Relaxed structures: Sc5SeS4

In Sc5SeS4, every S atom was replaced by O, P or Te. Each began in the structure of Sc5SeS4, and the atoms and the lattice relaxed within its symmetry.

Sc5SeS4 (R-3m), relaxed in PBEsol (our DFT code):
{"group": "R-3m", "cell": {"a": 3.67, "c": 45.123}, "sites": [["S", "6c", 0, 0, 0.0979], ["S", "6c", 0, 0, 0.3006], ["Sc", "3a", 0, 0, 0], ["Sc", "6c", 0, 0, 0.2044], ["Sc", "6c", 0, 0, 0.3992], ["Se", "3b", 0, 0, 0.5]]}

Sc5SeS4 (R-3m), relaxed in r2SCAN+D3(BJ)-ATM (our DFT code):
{"group": "R-3m", "cell": {"a": 3.699, "c": 45.428}, "sites": [["S", "6c", 0, 0, 0.098], ["S", "6c", 0, 0, 0.3006], ["Sc", "3a", 0, 0, 0], ["Sc", "6c", 0, 0, 0.2043], ["Sc", "6c", 0, 0, 0.3993], ["Se", "3b", 0, 0, 0.5]]}

Sc5SeS4 (R-3m), relaxed in MS-PBEl (VASP):
{"group": "R-3m", "cell": {"a": 3.743, "c": 45.877}, "sites": [["S", "6c", 0, 0, 0.0979], ["S", "6c", 0, 0, 0.3007], ["Sc", "3a", 0, 0, 0], ["Sc", "6c", 0, 0, 0.2043], ["Sc", "6c", 0, 0, 0.3992], ["Se", "3b", 0, 0, 0.5]]}

Sc5SeS4 (R-3m), relaxed in HSE06 (our DFT code):
{"group": "R-3m", "cell": {"a": 3.703, "c": 45.359}, "sites": [["S", "6c", 0, 0, 0.0979], ["S", "6c", 0, 0, 0.3006], ["Sc", "3a", 0, 0, 0], ["Sc", "6c", 0, 0, 0.2048], ["Sc", "6c", 0, 0, 0.3996], ["Se", "3b", 0, 0, 0.5]]}

Sc5SeS4 (R-3m), relaxed in LDA (CP2K):
{"group": "R-3m", "cell": {"a": 3.632, "c": 44.684}, "sites": [["S", "6c", 0, 0, 0.0978], ["S", "6c", 0, 0, 0.3007], ["Sc", "3a", 0, 0, 0], ["Sc", "6c", 0, 0, 0.2045], ["Sc", "6c", 0, 0, 0.3992], ["Se", "3b", 0, 0, 0.5]]}

Sc5SeO4 (R-3m), relaxed in PBEsol (our DFT code):
{"group": "R-3m", "cell": {"a": 3.232, "c": 40.839}, "sites": [["O", "6c", 0, 0, 0.09], ["O", "6c", 0, 0, 0.303], ["Sc", "3a", 0, 0, 0], ["Sc", "6c", 0, 0, 0.2127], ["Sc", "6c", 0, 0, 0.3947], ["Se", "3b", 0, 0, 0.5]]}

Sc5SeO4 (R-3m), relaxed in r2SCAN+D3(BJ)-ATM (our DFT code):
{"group": "R-3m", "cell": {"a": 3.256, "c": 40.892}, "sites": [["O", "6c", 0, 0, 0.0897], ["O", "6c", 0, 0, 0.3029], ["Sc", "3a", 0, 0, 0], ["Sc", "6c", 0, 0, 0.2126], ["Sc", "6c", 0, 0, 0.3949], ["Se", "3b", 0, 0, 0.5]]}

Sc5SeO4 (R-3m), relaxed in HSE06 (our DFT code):
{"group": "R-3m", "cell": {"a": 3.251, "c": 41.123}, "sites": [["O", "6c", 0, 0, 0.0892], ["O", "6c", 0, 0, 0.3027], ["Sc", "3a", 0, 0, 0], ["Sc", "6c", 0, 0, 0.2126], ["Sc", "6c", 0, 0, 0.395], ["Se", "3b", 0, 0, 0.5]]}

Sc5SeP4 (R-3m), relaxed in PBEsol (our DFT code):
{"group": "R-3m", "cell": {"a": 3.733, "c": 45.786}, "sites": [["P", "6c", 0, 0, 0.0986], ["P", "6c", 0, 0, 0.3005], ["Sc", "3a", 0, 0, 0], ["Sc", "6c", 0, 0, 0.2041], ["Sc", "6c", 0, 0, 0.3981], ["Se", "3b", 0, 0, 0.5]]}

Sc5SeP4 (R-3m), relaxed in r2SCAN+D3(BJ)-ATM (our DFT code):
{"group": "R-3m", "cell": {"a": 3.762, "c": 46.198}, "sites": [["P", "6c", 0, 0, 0.0988], ["P", "6c", 0, 0, 0.3005], ["Sc", "3a", 0, 0, 0], ["Sc", "6c", 0, 0, 0.2042], ["Sc", "6c", 0, 0, 0.3981], ["Se", "3b", 0, 0, 0.5]]}

Sc5SeP4 (R-3m), relaxed in HSE06 (our DFT code):
{"group": "R-3m", "cell": {"a": 3.768, "c": 46.278}, "sites": [["P", "6c", 0, 0, 0.0988], ["P", "6c", 0, 0, 0.3005], ["Sc", "3a", 0, 0, 0], ["Sc", "6c", 0, 0, 0.2043], ["Sc", "6c", 0, 0, 0.398], ["Se", "3b", 0, 0, 0.5]]}

Sc5SeTe4 (R-3m), relaxed in PBEsol (our DFT code):
{"group": "R-3m", "cell": {"a": 4.037, "c": 49.856}, "sites": [["Sc", "3a", 0, 0, 0], ["Sc", "6c", 0, 0, 0.1934], ["Sc", "6c", 0, 0, 0.4013], ["Se", "3b", 0, 0, 0.5], ["Te", "6c", 0, 0, 0.1031], ["Te", "6c", 0, 0, 0.2992]]}

Sc5SeTe4 (R-3m), relaxed in r2SCAN+D3(BJ)-ATM (our DFT code):
{"group": "R-3m", "cell": {"a": 4.076, "c": 50.19}, "sites": [["Sc", "3a", 0, 0, 0], ["Sc", "6c", 0, 0, 0.1933], ["Sc", "6c", 0, 0, 0.4012], ["Se", "3b", 0, 0, 0.5], ["Te", "6c", 0, 0, 0.103], ["Te", "6c", 0, 0, 0.2992]]}

Sc5SeTe4 (R-3m), relaxed in MS-PBEl (VASP):
{"group": "R-3m", "cell": {"a": 4.107, "c": 50.677}, "sites": [["Sc", "3a", 0, 0, 0], ["Sc", "6c", 0, 0, 0.1934], ["Sc", "6c", 0, 0, 0.4011], ["Se", "3b", 0, 0, 0.5], ["Te", "6c", 0, 0, 0.1029], ["Te", "6c", 0, 0, 0.2992]]}

Sc5SeTe4 (R-3m), relaxed in HSE06 (our DFT code):
{"group": "R-3m", "cell": {"a": 4.079, "c": 50.153}, "sites": [["Sc", "3a", 0, 0, 0], ["Sc", "6c", 0, 0, 0.1928], ["Sc", "6c", 0, 0, 0.401], ["Se", "3b", 0, 0, 0.5], ["Te", "6c", 0, 0, 0.1029], ["Te", "6c", 0, 0, 0.2992]]}

Sc5SeTe4 (R-3m), relaxed in LDA (CP2K):
{"group": "R-3m", "cell": {"a": 4.002, "c": 49.493}, "sites": [["Sc", "3a", 0, 0, 0], ["Sc", "6c", 0, 0, 0.1933], ["Sc", "6c", 0, 0, 0.4012], ["Se", "3b", 0, 0, 0.5], ["Te", "6c", 0, 0, 0.1031], ["Te", "6c", 0, 0, 0.2992]]}
